Hexagonal BaZnGeSb2 from first principles

This crystal was built from CaZnGeAs2 (P-6m2; itself made from CaIn2P2 by substitution) by replacing As by Sb, then replacing Ca by Ba.

How was it computed?
Structure relaxed by r2SCAN in the program VASP. Relaxed separately: PBEsol (VASP) and the machine-learned potential PET-MAD-S 1.6.

Computing times, on virtual CPUs of a shared Intel Xeon server
Method | k-points | One run
r2SCAN (VASP) | 9×9×2 | not given
r2SCAN (GPAW) | 9×9×2 | 9.9 min on 8 CPUs
PBEsol (VASP) | 9×9×2 | not given
TPSS (VASP) | 9×9×2 | not given
PET-MAD-S 1.6 | n/a | under 1 s on 1 CPU
One run is the wall time to compute the 10-atom cell from scratch, at fixed geometry with those k-points, plus any analysis of its bands, orbitals and charges, which differs between methods.

A machine-learned potential finds that this structure, once disturbed, distorts and gains at least 40 meV per atom. The density of states is a broadened average over interpolated bands, and can be 20% or more from the value at the Fermi level itself.

Where are the atoms?
{"space_group": "P-6m2 (No. 187)", "abc_angstrom": [4.472, 4.472, 19.658], "angles": [90, 90, 120], "sites": [["Ba", "2g", 0, 0, 0.258], ["Zn", "2h", 0.3333, 0.6667, 0.3981], ["Ge", "2i", 0.6667, 0.3333, 0.0758], ["Sb", "2i", 0.6667, 0.3333, 0.3824], ["Sb", "2h", 0.3333, 0.6667, 0.1378]]}

What does the calculation predict?
Property | r2SCAN | PBEsol | PET-MAD-S 1.6
Formation energy (eV/atom) | −0.367 | −0.268 | −0.376
Volume per atom (Å³) | 34.05 | 32.59 | 32.95
Density of states at E_F (states/eV per atom) | 0.15 | 0.18 | n/a

It has no band gap in r2SCAN, and the states at the Fermi level are mainly Sb p and Ge s. Local-orbital LDA in the program SIESTA disagrees on the density of states at E_F, giving 0.45 states/eV per atom.

What is known of its stability?
At 0 K, PET-MAD-S 1.6 finds a vibration that is very soft or unstable.